Relaxed structures from a DFT study of Ba on Ge's site in GeTe (R3m)

They can include metastable forms and reference structures, such as a clean host or a free molecule. Learned potentials proposed many of the starting structures, and made any amorphous part.

A periodic cell (BaGe24Te25), relaxed in r2SCAN+rVV10:
50
Lattice="0 0 -10.8076 10.4285 6.0209 -3.6025 0 -12.0418 -3.6025" pbc="T T T"
Ge 2.058 -8.413 -14.356
Ge 8.273 -4.858 -14.446
Ge 10.379 -1.165 -14.447
Ge 8.29 2.384 -14.38
Te 4.143 -2.369 -12.996
Te 8.339 -2.38 -12.955
Te 2.138 -5.981 -12.917
Te 6.222 -6.019 -12.919
Te 6.268 1.205 -12.94
Te 0.061 -9.425 -12.74
Te 8.183 4.723 -12.69
Ge 6.132 -3.561 -10.959
Ge 4.183 -7.255 -10.876
Ge 8.328 -0.039 -10.877
Ge 6.217 3.586 -10.858
Ge 2.094 -3.614 -10.797
Ge 4.173 -0.037 -10.754
Ge 10.36 3.571 -10.847
Te 8.243 -4.72 -9.587
Te 2.128 -8.392 -9.321
Te 4.207 -4.821 -9.332
Te 0.04 -4.744 -9.278
Te 6.322 -1.185 -9.315
Te 8.331 2.374 -9.318
Te 4.145 2.389 -9.243
Te 2.3 -1.262 -9.14
Ge 0.004 -9.629 -7.404
Ge 10.413 1.065 -7.354
Ge 8.326 4.806 -7.405
Ge 2.068 -6.054 -7.271
Ge 6.242 1.221 -7.275
Ge 6.211 -6.058 -7.176
Ge 4.185 -2.475 -7.248
Ge 8.347 -2.406 -7.19
Ge 2.126 1.223 -7.246
Te 0.026 -7.274 -5.789
Te 2.113 -3.635 -5.754
Te 4.182 -7.224 -5.734
Te 6.34 -3.622 -5.673
Te 0.014 0.005 -5.75
Te 4.23 0.01 -5.72
Te 8.359 0.029 -5.728
Te 6.323 3.646 -5.747
Ba 10.389 5.994 -3.909
Ge 2.094 -1.207 -3.8
Ge 4.243 2.445 -3.808
Ge 4.132 -4.82 -3.675
Ge 6.22 -1.211 -3.668
Te 0.034 -2.548 -2.384
Te 2.193 1.263 -2.32

A periodic cell (BaGe24Te25, charge -2), relaxed in r2SCAN+rVV10:
50
Lattice="0 0 -10.8076 10.4285 6.0209 -3.6025 0 -12.0418 -3.6025" pbc="T T T"
Ge 10.407 -1.112 -14.525
Ge 2.03 -8.373 -14.356
Ge 8.268 -4.825 -14.447
Ge 8.313 2.338 -14.379
Te 6.2 -6.012 -12.868
Te 4.115 -2.39 -12.9
Te 8.285 -2.385 -12.866
Te 6.259 1.194 -12.898
Te 2.091 -5.982 -12.819
Te 0.025 -9.427 -12.692
Te 8.19 4.729 -12.634
Ge 6.183 -3.508 -11.015
Ge 4.186 -7.227 -10.879
Ge 2.155 -3.608 -10.892
Ge 8.38 -0.018 -10.945
Ge 6.227 3.596 -10.854
Ge 4.196 -0.076 -10.754
Ge 10.389 3.554 -10.847
Te 8.219 -4.72 -9.534
Te 2.104 -8.385 -9.283
Te 10.414 -1.263 -9.301
Te 8.321 2.354 -9.268
Te 0.008 -4.777 -9.192
Te 4.154 -4.842 -9.232
Te 6.294 -1.218 -9.215
Te 4.131 2.386 -9.222
Te 2.282 -1.286 -9.091
Ge 0.009 -9.593 -7.379
Ge 8.342 4.814 -7.402
Ge 2.114 -6 -7.342
Ge 4.236 -2.473 -7.319
Ge 8.381 -2.358 -7.29
Ge 2.138 1.233 -7.254
Ge 6.265 1.214 -7.276
Ge 6.185 -6.013 -7.173
Te 4.162 -7.213 -5.691
Te 2.075 -3.677 -5.656
Te 0.008 0.005 -5.713
Te 4.216 -0.005 -5.68
Te 6.32 3.648 -5.711
Te 6.296 -3.625 -5.589
Te 8.309 -0.004 -5.629
Ba 10.379 5.993 -3.874
Ge 0.05 -4.936 -3.81
Ge 2.123 -1.216 -3.774
Ge 4.237 2.447 -3.824
Ge 4.174 -4.777 -3.734
Ge 6.288 -1.19 -3.742
Te 0.02 -2.566 -2.329
Te 2.19 1.265 -2.277

A periodic cell (BaGe24Te25, charge -4), relaxed in r2SCAN+rVV10:
50
Lattice="0 0 -10.8076 10.4285 6.0209 -3.6025 0 -12.0418 -3.6025" pbc="T T T"
Ge 8.387 -4.742 -14.55
Te 6.217 -6.022 -12.851
Te 4.118 -2.384 -12.884
Te 2.107 -6.001 -12.824
Te 8.316 -2.385 -12.846
Te 6.249 1.188 -12.822
Te 8.154 4.708 -12.683
Te 0.028 -9.439 -12.634
Ge 4.215 -7.21 -10.98
Ge 8.371 -7.207 -11.03
Ge 6.227 -3.544 -11.027
Ge 4.261 0.026 -10.966
Ge 0.014 -7.136 -10.933
Ge 2.139 -3.595 -10.939
Ge 8.374 0.036 -10.946
Ge 6.18 3.568 -10.918
Te 8.181 -4.768 -9.419
Te 10.424 -1.264 -9.283
Te 8.321 2.376 -9.251
Te 2.095 -8.399 -9.234
Te 0.003 -4.752 -9.193
Te 4.151 -4.836 -9.245
Te 6.282 -1.196 -9.22
Te 4.088 2.361 -9.182
Te 2.271 -1.274 -9.032
Ge 0.012 -9.598 -7.427
Ge 2.125 -6.013 -7.392
Ge 6.291 1.232 -7.379
Ge 6.249 -6.038 -7.35
Ge 0.087 -2.405 -7.346
Ge 4.253 -2.438 -7.33
Ge 8.382 -2.373 -7.338
Ge 2.11 1.219 -7.317
Te 2.225 -10.755 -5.828
Te 10.384 3.448 -5.82
Te 6.332 3.654 -5.681
Te 4.152 -7.223 -5.619
Te 2.092 -3.646 -5.638
Te 6.315 -3.642 -5.591
Te 0 -0.002 -5.639
Te 4.201 -0.007 -5.628
Te 8.312 -0.005 -5.643
Ge 2.153 -8.368 -3.76
Ge 0.042 -4.878 -3.822
Ge 2.12 -1.209 -3.822
Ge 6.282 -1.174 -3.787
Ge 4.3 2.481 -3.812
Ge 4.219 -4.809 -3.744
Ge 8.323 2.406 -3.748
Ba -0.001 -0.002 -0.256

A periodic cell (BaGe24Te25, charge -3, atomic moments summing to 0.5 μB), relaxed in r2SCAN+rVV10:
50
Lattice="0 0 -10.8076 10.4285 6.0209 -3.6025 0 -12.0418 -3.6025" pbc="T T T"
Te 10.419 -3.431 -16.229
Ge 8.343 -4.771 -14.513
Te 4.102 -2.4 -12.881
Te 2.083 -6.021 -12.815
Te 6.196 -6.035 -12.839
Te 8.285 -2.396 -12.84
Te 6.23 1.174 -12.828
Te 10.417 1.244 -12.781
Te 8.156 4.703 -12.653
Ge 6.213 -3.532 -11.004
Ge 4.205 -7.221 -10.927
Ge 0.006 -7.147 -10.921
Ge 2.133 -3.605 -10.907
Ge 4.247 -0.021 -10.909
Ge 8.365 0.017 -10.939
Ge 6.205 3.581 -10.861
Te 8.179 -4.761 -9.437
Te 10.406 -1.277 -9.275
Te 2.082 -8.41 -9.245
Te 4.137 -4.854 -9.229
Te 6.263 -1.213 -9.21
Te 4.088 2.354 -9.198
Te 8.303 2.356 -9.236
Te 10.402 6.002 -9.246
Te 2.244 -1.313 -9.026
Ge 0.017 -9.602 -7.396
Ge 8.369 4.825 -7.429
Ge 2.128 -6.017 -7.349
Ge 6.222 -6.017 -7.291
Ge 4.243 -2.452 -7.313
Ge 0.044 -2.438 -7.311
Ge 8.379 -2.38 -7.306
Ge 2.126 1.223 -7.295
Ge 6.283 1.218 -7.325
Te 10.394 3.436 -5.838
Te 6.3 3.632 -5.66
Te 4.139 -7.239 -5.624
Te 2.074 -3.675 -5.634
Te 6.288 -3.651 -5.577
Te 4.187 -0.022 -5.639
Te 8.297 -0.016 -5.627
Ba 10.409 5.999 -3.863
Ge 0.048 -4.906 -3.797
Ge 2.126 -1.213 -3.794
Ge 4.275 2.461 -3.825
Ge 2.109 -8.362 -3.708
Ge 4.203 -4.811 -3.737
Ge 6.282 -1.182 -3.743
Ge 8.333 2.367 -3.686
Te 2.196 1.263 -2.253

A periodic cell (BaGe49Te50), relaxed in r2SCAN+rVV10:
100
Lattice="10.4285 -6.0209 -7.205 0 12.0418 -7.205 10.4285 6.0209 7.205" pbc="T T T"
Ge 10.427 3.538 -10.843
Ge 8.311 7.123 -10.848
Ge 12.546 7.117 -10.849
Te 10.42 -1.151 -9.377
Te 8.323 2.454 -9.354
Te 12.521 2.455 -9.357
Te 10.422 6.048 -9.382
Te 4.15 9.689 -9.39
Te 8.321 9.68 -9.364
Te 12.524 9.677 -9.365
Te 16.69 9.69 -9.392
Te 6.227 6.058 -9.347
Te 14.619 6.055 -9.35
Ge 8.373 4.771 -7.275
Ge 12.482 4.771 -7.277
Ge 10.428 8.332 -7.267
Ge 8.344 11.942 -7.281
Ge 12.515 11.941 -7.283
Ge 8.354 -2.382 -7.189
Ge 12.502 -2.38 -7.192
Ge 10.427 1.158 -7.249
Ge 2.125 8.376 -7.205
Ge 6.278 8.362 -7.249
Ge 14.579 8.363 -7.25
Ge 18.734 8.378 -7.208
Ge 4.189 11.95 -7.171
Ge 16.669 11.951 -7.169
Te 8.329 0.098 -5.757
Te 12.516 0.1 -5.759
Te 6.264 3.685 -5.796
Te 10.422 3.676 -5.781
Te 14.579 3.686 -5.801
Te 4.182 7.262 -5.777
Te 8.341 7.26 -5.779
Te 12.502 7.26 -5.78
Te 16.663 7.262 -5.776
Te 10.423 10.814 -5.826
Te 6.282 10.873 -5.756
Te 14.564 10.87 -5.754
Te 10.421 -3.331 -5.623
Te 2.244 10.804 -5.557
Te 18.609 10.809 -5.561
Ge 4.305 2.42 -3.79
Ge 16.55 2.423 -3.794
Ge 10.429 13.049 -3.753
Ge 6.258 -1.27 -3.637
Ge 14.596 -1.272 -3.642
Ge 10.43 -1.206 -3.588
Ge 8.353 2.383 -3.6
Ge 12.505 2.383 -3.603
Ge 2.08 5.97 -3.638
Ge 6.264 6.006 -3.606
Ge 10.432 5.977 -3.619
Ge 14.595 6.006 -3.607
Ge 18.776 5.973 -3.638
Ge 4.179 9.572 -3.642
Ge 8.335 9.566 -3.607
Ge 12.522 9.568 -3.607
Ge 16.678 9.572 -3.637
Ge 6.263 13.191 -3.648
Ge 14.594 13.191 -3.646
Te 10.419 15.543 -2.451
Te 2.197 1.324 -2.377
Te 18.644 1.322 -2.372
Te 6.255 1.28 -2.166
Te 14.591 1.281 -2.171
Te 4.174 4.888 -2.177
Te 16.67 4.887 -2.176
Te 8.339 12.083 -2.179
Te 12.506 12.085 -2.175
Te 10.424 1.329 -2.109
Te 8.339 4.891 -2.141
Te 12.51 4.89 -2.143
Te 6.284 8.466 -2.099
Te 10.423 8.483 -2.138
Te 14.563 8.468 -2.097
Ge 6.232 3.543 -0.064
Ge 14.625 3.544 -0.061
Ge 4.16 7.207 -0.073
Ge 16.694 7.204 -0.069
Ge 6.241 10.777 -0.063
Ge 14.618 10.776 -0.059
Ge 10.428 3.553 -0.039
Ge 8.318 7.198 -0.045
Ge 12.53 7.195 -0.041
Ge 10.429 10.791 -0.05
Te 8.308 2.441 1.399
Te 12.537 2.44 1.398
Te 6.225 6.098 1.425
Te 10.42 6.097 1.433
Te 14.616 6.097 1.43
Te 8.337 9.708 1.432
Te 12.505 9.709 1.434
Te 10.421 13.309 1.432
Te 4.157 2.474 1.453
Te 16.688 2.471 1.457
Ge 8.293 4.745 3.419
Ge 12.559 4.745 3.419
Ge 10.426 8.391 3.445
Ba 10.43 6.022 6.834

A periodic cell (BaGe49Te50, charge -2), relaxed in r2SCAN+rVV10:
100
Lattice="10.4285 -6.0209 -7.205 0 12.0418 -7.205 10.4285 6.0209 7.205" pbc="T T T"
Ge 10.442 3.544 -10.907
Ge 8.309 7.117 -10.932
Ge 12.574 7.113 -10.898
Te 10.47 -1.141 -9.403
Te 8.351 2.476 -9.398
Te 12.56 2.472 -9.397
Te 6.253 6.071 -9.388
Te 10.443 6.069 -9.435
Te 14.669 6.069 -9.395
Te 4.2 9.701 -9.426
Te 8.329 9.717 -9.401
Te 12.539 9.713 -9.412
Te 16.743 9.696 -9.434
Ge 10.429 1.157 -7.291
Ge 8.37 4.774 -7.322
Ge 12.489 4.784 -7.335
Ge 6.289 8.382 -7.3
Ge 10.406 8.384 -7.334
Ge 14.588 8.379 -7.32
Ge 12.473 11.93 -7.333
Ge 4.259 11.931 -7.224
Ge 16.669 11.971 -7.238
Te 8.331 0.134 -5.803
Te 12.557 0.11 -5.813
Te 6.284 3.709 -5.822
Te 10.449 3.697 -5.815
Te 14.612 3.713 -5.834
Te 4.225 7.26 -5.81
Te 8.373 7.28 -5.809
Te 12.52 7.3 -5.829
Te 16.703 7.278 -5.83
Te 10.447 10.821 -5.814
Te 6.372 10.874 -5.767
Te 14.582 10.896 -5.813
Te 10.439 -3.312 -5.67
Te 2.299 10.816 -5.586
Te 18.624 10.838 -5.592
Ge 4.313 2.392 -3.947
Ge 16.587 2.421 -3.848
Ge 12.448 9.609 -3.752
Ge 10.454 13.044 -3.824
Ge 14.624 -1.278 -3.685
Ge 6.237 -1.226 -3.739
Ge 10.396 -1.166 -3.652
Ge 12.509 2.405 -3.66
Ge 2.137 5.952 -3.665
Ge 10.43 5.989 -3.688
Ge 14.584 6.037 -3.68
Ge 18.799 5.978 -3.676
Ge 4.218 9.566 -3.692
Ge 8.397 9.571 -3.7
Ge 16.67 9.581 -3.684
Ge 6.341 13.167 -3.694
Ge 14.594 13.189 -3.684
Ge 8.29 2.374 -3.647
Ge 6.281 5.992 -3.643
Te 10.471 15.556 -2.482
Te 2.271 1.319 -2.38
Te 18.7 1.341 -2.39
Te 14.619 1.309 -2.214
Te 10.436 1.364 -2.155
Te 4.234 4.877 -2.171
Te 8.373 4.897 -2.178
Te 12.537 4.915 -2.189
Te 16.689 4.927 -2.222
Te 6.348 8.482 -2.15
Te 8.437 12.071 -2.172
Te 12.55 12.089 -2.175
Te 6.311 1.248 -2.098
Te 10.488 8.489 -2.142
Te 14.57 8.502 -2.143
Ge 8.312 -0.088 -0.259
Ge 16.642 7.251 -0.17
Ge 14.605 10.76 -0.163
Ge 6.289 3.491 -0.122
Ge 10.438 3.556 -0.076
Ge 14.617 3.56 -0.141
Ge 4.197 7.198 -0.135
Ge 8.354 7.202 -0.076
Ge 12.546 7.242 -0.148
Ge 10.504 10.749 -0.141
Ge 6.281 10.771 -0.1
Ge 8.358 14.374 -0.058
Ge 12.582 14.373 -0.058
Ge 2.119 3.625 -0.024
Ge 18.776 3.667 -0.047
Te 8.378 2.428 1.403
Te 4.226 2.462 1.434
Te 12.567 2.463 1.357
Te 16.7 2.505 1.409
Te 6.272 6.117 1.399
Te 10.481 6.117 1.397
Te 14.648 6.128 1.407
Te 8.407 9.718 1.39
Te 10.48 13.296 1.401
Te 12.62 9.675 1.468
Ge 8.339 4.735 3.361
Ge 12.586 4.747 3.368
Ge 10.49 8.376 3.423
Ba 10.481 6.03 6.813

A periodic cell (BaGe49Te50), relaxed in r2SCAN+rVV10:
100
Lattice="10.4285 -6.0209 -7.205 0 12.0418 -7.205 10.4285 6.0209 7.205" pbc="T T T"
Ge 10.426 3.588 -10.839
Ge 8.33 7.221 -10.841
Ge 12.521 7.22 -10.841
Te 10.427 -1.216 -9.389
Te 8.334 2.4 -9.368
Te 12.515 2.399 -9.367
Te 6.242 6.019 -9.368
Te 10.426 6.022 -9.392
Te 14.61 6.019 -9.364
Te 4.166 9.638 -9.395
Te 8.335 9.648 -9.366
Te 12.516 9.648 -9.365
Te 16.689 9.639 -9.394
Ge 8.368 4.832 -7.268
Ge 12.483 4.831 -7.265
Ge 10.424 8.385 -7.267
Ge 8.356 -2.354 -7.189
Ge 12.492 -2.356 -7.185
Ge 10.424 1.226 -7.245
Ge 2.133 8.428 -7.186
Ge 6.263 8.42 -7.244
Ge 14.584 8.42 -7.242
Ge 18.717 8.427 -7.185
Ge 4.204 12.007 -7.188
Ge 16.645 12.006 -7.189
Te 8.333 0.049 -5.763
Te 12.518 0.049 -5.764
Te 6.29 3.64 -5.806
Te 10.425 3.625 -5.781
Te 14.564 3.639 -5.805
Te 4.196 7.202 -5.758
Te 8.344 7.217 -5.784
Te 12.504 7.218 -5.783
Te 16.654 7.203 -5.757
Te 6.292 10.822 -5.762
Te 10.427 10.797 -5.813
Te 14.558 10.823 -5.763
Te 10.425 -3.41 -5.596
Te 2.263 10.746 -5.597
Te 18.586 10.744 -5.594
Ge 4.301 2.486 -3.761
Ge 16.554 2.483 -3.758
Ge 10.425 13.099 -3.761
Ge 6.259 -1.204 -3.637
Ge 10.426 -1.179 -3.63
Ge 14.593 -1.203 -3.634
Ge 8.36 2.425 -3.605
Ge 12.489 2.425 -3.606
Ge 2.078 6.019 -3.632
Ge 6.268 6.039 -3.604
Ge 10.425 6.031 -3.613
Ge 14.58 6.04 -3.604
Ge 18.771 6.019 -3.631
Ge 4.188 9.622 -3.628
Ge 8.332 9.614 -3.606
Ge 12.52 9.615 -3.607
Ge 16.66 9.621 -3.629
Ge 6.248 13.247 -3.634
Ge 14.601 13.248 -3.634
Te 2.212 1.273 -2.397
Te 18.643 1.266 -2.392
Te 10.423 15.515 -2.388
Te 6.27 1.22 -2.182
Te 14.582 1.223 -2.182
Te 4.18 4.83 -2.18
Te 16.67 4.829 -2.18
Te 8.342 12.029 -2.181
Te 12.509 12.027 -2.18
Te 10.426 1.264 -2.113
Te 8.347 4.831 -2.145
Te 12.505 4.832 -2.146
Te 6.294 8.411 -2.114
Te 10.428 8.431 -2.145
Te 14.556 8.409 -2.114
Ge 8.352 -0.029 -0.065
Ge 12.498 -0.028 -0.066
Ge 4.16 7.244 -0.055
Ge 16.689 7.244 -0.056
Ge 6.235 10.838 -0.056
Ge 14.617 10.836 -0.057
Ge 6.24 3.602 -0.049
Ge 10.426 3.592 -0.049
Ge 14.61 3.603 -0.049
Ge 8.328 7.238 -0.043
Ge 12.523 7.238 -0.045
Ge 10.424 10.86 -0.046
Te 4.164 2.412 1.446
Te 8.331 2.391 1.406
Te 12.521 2.391 1.406
Te 16.687 2.409 1.444
Te 6.238 6.024 1.413
Te 10.427 6.02 1.42
Te 14.612 6.023 1.414
Te 8.334 9.66 1.415
Te 12.516 9.66 1.415
Te 10.425 13.261 1.443
Ge 8.306 4.784 3.438
Ge 12.542 4.784 3.441
Ge 10.423 8.461 3.442
Ba 10.428 6.024 6.831

A periodic cell (BaGe24Te25), relaxed in HSE06:
50
Lattice="0 0 -10.8076 10.4285 6.0209 -3.6025 0 -12.0418 -3.6025" pbc="T T T"
Ge 2.063 -8.411 -14.352
Ge 8.278 -4.857 -14.44
Ge 10.386 -1.165 -14.442
Ge 8.294 2.379 -14.376
Te 4.141 -2.368 -13.003
Te 8.342 -2.381 -12.965
Te 2.134 -5.986 -12.921
Te 6.224 -6.02 -12.93
Te 6.27 1.209 -12.948
Te 0.058 -9.416 -12.746
Te 8.17 4.713 -12.695
Ge 4.183 -7.256 -10.867
Ge 6.139 -3.563 -10.947
Ge 8.327 -0.039 -10.871
Ge 2.096 -3.62 -10.79
Ge 6.215 3.584 -10.848
Ge 10.362 3.569 -10.838
Ge 4.183 -0.033 -10.75
Te 8.248 -4.735 -9.591
Te 2.126 -8.393 -9.326
Te 4.202 -4.82 -9.34
Te 0.038 -4.743 -9.277
Te 6.317 -1.185 -9.318
Te 8.33 2.374 -9.325
Te 4.143 2.39 -9.245
Te 2.305 -1.265 -9.143
Ge 0 -9.638 -7.395
Ge 8.333 4.808 -7.404
Ge 2.065 -6.049 -7.263
Ge 10.417 1.071 -7.345
Ge 6.24 1.226 -7.263
Ge 6.211 -6.053 -7.169
Ge 4.188 -2.474 -7.239
Ge 8.346 -2.404 -7.189
Ge 2.126 1.226 -7.24
Te 0.022 -7.276 -5.801
Te 2.112 -3.629 -5.763
Te 0.015 0.004 -5.756
Te 6.326 3.651 -5.759
Te 4.183 -7.223 -5.744
Te 6.345 -3.62 -5.673
Te 4.224 0.011 -5.728
Te 8.363 0.019 -5.738
Ba 10.383 5.993 -3.922
Ge 2.087 -1.209 -3.794
Ge 4.243 2.444 -3.799
Ge 4.131 -4.816 -3.667
Ge 6.224 -1.21 -3.661
Te 0.027 -2.536 -2.386
Te 2.187 1.256 -2.328

A periodic cell (BaGe24Te25, charge -2), relaxed in HSE06:
50
Lattice="0 0 -10.8076 10.4285 6.0209 -3.6025 0 -12.0418 -3.6025" pbc="T T T"
Ge 10.407 -1.12 -14.513
Ge 8.27 -4.819 -14.421
Ge 2.037 -8.375 -14.323
Ge 8.314 2.344 -14.344
Te 6.205 -6.01 -12.898
Te 4.108 -2.404 -12.929
Te 8.264 -2.394 -12.873
Te 6.261 1.19 -12.923
Te 4.13 -9.655 -12.825
Te 2.077 -5.988 -12.83
Te 0.025 -9.417 -12.715
Te 8.178 4.721 -12.655
Ge 8.358 -7.215 -11.001
Ge 6.176 -3.494 -11.01
Ge 2.182 -3.614 -10.877
Ge 8.398 -0.026 -10.923
Ge 2.147 -10.801 -10.843
Ge 4.185 -7.23 -10.842
Ge 10.385 3.544 -10.812
Ge 6.237 3.598 -10.838
Ge 4.194 -0.072 -10.717
Te 8.228 -4.73 -9.565
Te 2.107 -8.393 -9.306
Te 6.321 -8.39 -9.339
Te 10.406 -1.255 -9.326
Te 8.324 2.358 -9.287
Te 0.004 -4.781 -9.199
Te 4.134 -4.843 -9.244
Te 6.279 -1.228 -9.223
Te 2.278 -1.29 -9.106
Ba 10.377 -6.049 -7.466
Ge 0.003 -9.608 -7.355
Ge 2.12 -5.984 -7.346
Ge 4.238 -2.474 -7.312
Ge 8.388 -2.329 -7.275
Ge 6.261 1.22 -7.239
Ge 6.188 -6.014 -7.134
Te 2.183 -10.78 -5.889
Te 4.159 -7.218 -5.722
Te 2.06 -3.682 -5.673
Te 0.011 0.005 -5.728
Te 4.216 -0.003 -5.708
Te 6.292 -3.627 -5.595
Te 8.306 -0.022 -5.643
Ge 0.066 -4.943 -3.811
Ge 2.111 -1.213 -3.757
Ge 4.245 2.448 -3.8
Ge 4.177 -4.758 -3.726
Ge 6.308 -1.194 -3.743
Te 0.014 -2.548 -2.363

A periodic cell (BaGe24Te25, charge -4), relaxed in HSE06:
50
Lattice="0 0 -10.8076 10.4285 6.0209 -3.6025 0 -12.0418 -3.6025" pbc="T T T"
Te 8.09 -7.369 -16.307
Te 10.41 -3.434 -16.259
Ge 8.447 -4.669 -14.536
Te 6.178 -6.057 -12.865
Te 4.095 -2.404 -12.907
Te 8.268 -2.4 -12.862
Te 2.051 -6.033 -12.844
Te 6.211 1.175 -12.844
Te 10.384 1.252 -12.807
Ge 4.278 -7.183 -10.97
Ge 6.247 -3.498 -11.023
Ge 0.071 -7.123 -10.935
Ge 2.183 -3.577 -10.891
Ge 4.285 0.028 -10.929
Ge 8.436 0.065 -10.927
Ge 6.193 3.575 -10.882
Te 8.151 -4.79 -9.457
Te 2.043 -8.43 -9.255
Te 4.121 -4.858 -9.262
Te 10.392 -1.272 -9.305
Te 8.272 2.36 -9.263
Te 10.397 6.004 -9.257
Te 6.228 -1.226 -9.242
Te 4.031 2.329 -9.181
Te 2.232 -1.307 -9.055
Ge 0.075 -9.602 -7.421
Ge 2.164 -5.994 -7.365
Ge 6.348 1.275 -7.368
Ge 8.43 4.866 -7.425
Ge 6.269 -6.04 -7.297
Ge 0.182 -2.392 -7.332
Ge 4.295 -2.398 -7.333
Ge 8.422 -2.342 -7.289
Ge 2.145 1.238 -7.292
Te 10.355 3.434 -5.855
Te 2.056 -3.68 -5.657
Te 4.148 -0.035 -5.652
Te 8.28 -0.021 -5.66
Te 6.309 3.643 -5.723
Te 4.122 -7.25 -5.639
Te 6.274 -3.673 -5.603
Ge 0.094 -4.883 -3.818
Ge 2.152 -1.156 -3.818
Ge 6.32 -1.151 -3.762
Ge 4.354 2.513 -3.793
Ba 10.383 5.995 -3.831
Ge 2.167 -8.345 -3.723
Ge 4.275 -4.769 -3.722
Ge 8.332 2.428 -3.695
Te 2.199 1.27 -2.274

A periodic cell (BaGe24Te25, charge -3, net moment 1 μB), relaxed in HSE06:
50
Lattice="0 0 -10.8076 10.4285 6.0209 -3.6025 0 -12.0418 -3.6025" pbc="T T T"
Te 10.392 -3.449 -16.246
Ge 8.372 -4.722 -14.5
Te 6.177 -6.05 -12.857
Te 4.096 -2.412 -12.915
Te 8.252 -2.409 -12.851
Te 2.047 -6.039 -12.827
Te 6.213 1.165 -12.849
Te 10.394 1.232 -12.795
Te 8.124 4.686 -12.674
Ge 6.223 -3.513 -11.009
Ge 0.019 -7.164 -10.933
Ge 4.243 -7.216 -10.909
Ge 4.274 -0.019 -10.864
Ge 8.407 0.022 -10.908
Ge 2.173 -3.599 -10.85
Ge 6.248 3.599 -10.848
Te 8.18 -4.781 -9.483
Te 2.062 -8.422 -9.271
Te 10.39 -1.275 -9.308
Te 8.282 2.345 -9.255
Te 10.385 5.991 -9.276
Te 4.118 -4.862 -9.242
Te 6.226 -1.236 -9.226
Te 4.057 2.338 -9.2
Te 2.215 -1.328 -9.043
Ge 0.047 -9.608 -7.392
Ge 8.399 4.844 -7.424
Ge 2.143 -6 -7.327
Ge 0.108 -2.437 -7.296
Ge 4.239 -2.43 -7.328
Ge 2.168 1.242 -7.271
Ge 6.309 1.256 -7.309
Ge 6.217 -6.018 -7.226
Ge 8.403 -2.349 -7.247
Te 10.381 3.45 -5.879
Te 4.174 -0.029 -5.667
Te 6.283 3.62 -5.703
Te 4.117 -7.249 -5.643
Te 2.048 -3.698 -5.646
Te 6.263 -3.668 -5.588
Te 8.28 -0.026 -5.642
Ba 10.378 5.987 -3.864
Ge 0.073 -4.901 -3.801
Ge 2.134 -1.181 -3.79
Ge 4.278 2.468 -3.794
Ge 2.127 -8.34 -3.656
Ge 4.233 -4.784 -3.705
Ge 6.312 -1.175 -3.724
Ge 8.334 2.364 -3.624
Te 2.166 1.247 -2.283

A periodic cell (BaGe24Te25), relaxed in DD-RSH-CAM:
50
Lattice="0 0 -10.8076 10.4285 6.0209 -3.6025 0 -12.0418 -3.6025" pbc="T T T"
Ge 8.275 -4.856 -14.451
Ge 10.384 -1.163 -14.457
Ge 2.06 -8.415 -14.369
Te 4.136 -2.366 -12.99
Te 8.342 -2.38 -12.951
Te 2.136 -5.988 -12.908
Te 6.222 -6.021 -12.913
Te 6.27 1.211 -12.934
Te 0.057 -9.43 -12.732
Te 8.187 4.723 -12.683
Ge 6.136 -3.559 -10.964
Ge 4.184 -7.256 -10.883
Ge 8.327 -0.037 -10.886
Ge 6.218 3.585 -10.865
Ge 2.091 -3.615 -10.809
Ge 4.177 -0.033 -10.767
Ge 10.361 3.567 -10.849
Te 8.237 -4.728 -9.579
Te 2.125 -8.392 -9.312
Te 4.2 -4.82 -9.328
Te 0.039 -4.743 -9.265
Te 6.317 -1.183 -9.305
Te 8.328 2.373 -9.308
Te 4.147 2.392 -9.237
Te 2.293 -1.259 -9.13
Ge 0.002 -9.643 -7.404
Ge 10.419 1.067 -7.363
Ge 8.339 4.811 -7.412
Ge 2.066 -6.05 -7.276
Ge 4.189 -2.476 -7.254
Ge 2.131 1.229 -7.253
Ge 6.241 1.226 -7.279
Ge 6.21 -6.052 -7.187
Ge 8.348 -2.411 -7.208
Te 0.022 -7.282 -5.788
Te 4.184 -7.224 -5.73
Te 2.113 -3.63 -5.748
Te 6.345 -3.62 -5.662
Te 0.017 0.005 -5.745
Te 4.225 0.009 -5.713
Te 8.361 0.018 -5.726
Te 6.33 3.653 -5.743
Ba 10.38 5.991 -3.896
Ge 2.084 -1.205 -3.803
Ge 4.245 2.445 -3.819
Ge 4.132 -4.817 -3.682
Ge 6.223 -1.209 -3.675
Ge 8.295 2.378 -3.586
Te 0.028 -2.55 -2.374
Te 2.195 1.262 -2.313

A periodic cell (BaGe24Te25, charge -2), relaxed in DD-RSH-CAM:
50
Lattice="0 0 -10.8076 10.4285 6.0209 -3.6025 0 -12.0418 -3.6025" pbc="T T T"
Ge 10.409 -1.114 -14.526
Ge 8.27 -4.821 -14.448
Ge 8.315 2.336 -14.391
Te 6.202 -6.014 -12.861
Te 4.111 -2.393 -12.903
Te 8.28 -2.384 -12.857
Te 6.261 1.195 -12.891
Te 4.13 -9.655 -12.817
Te 2.089 -5.992 -12.813
Te 0.025 -9.43 -12.688
Te 8.194 4.731 -12.631
Ge 6.181 -3.508 -11.019
Ge 4.186 -7.227 -10.88
Ge 2.15 -3.603 -10.906
Ge 8.38 -0.014 -10.947
Ge 6.229 3.595 -10.859
Ge 4.19 -0.072 -10.765
Ge 10.389 3.55 -10.844
Te 8.216 -4.725 -9.528
Te 2.103 -8.387 -9.275
Te 6.324 -8.388 -9.309
Te 10.412 -1.261 -9.306
Te 8.32 2.358 -9.258
Te 0.01 -4.776 -9.185
Te 4.141 -4.838 -9.233
Te 6.285 -1.216 -9.21
Te 2.27 -1.281 -9.082
Ge 0.009 -9.604 -7.38
Ge 8.354 4.82 -7.407
Ge 2.118 -5.999 -7.349
Ge 4.239 -2.473 -7.323
Ge 8.384 -2.362 -7.307
Ge 2.143 1.238 -7.258
Ge 6.264 1.219 -7.278
Ge 6.183 -6.008 -7.181
Te 4.165 -7.218 -5.687
Te 2.074 -3.677 -5.653
Te 0.011 0.005 -5.707
Te 4.214 -0.006 -5.675
Te 6.3 -3.622 -5.582
Te 8.311 -0.019 -5.63
Ba 10.376 5.988 -3.854
Ge 0.054 -4.935 -3.817
Ge 2.117 -1.213 -3.777
Ge 4.241 2.447 -3.83
Ge 4.177 -4.776 -3.741
Ge 6.291 -1.187 -3.748
Ge 2.033 -8.379 -3.561
Te 0.016 -2.565 -2.324
Te 2.192 1.265 -2.271
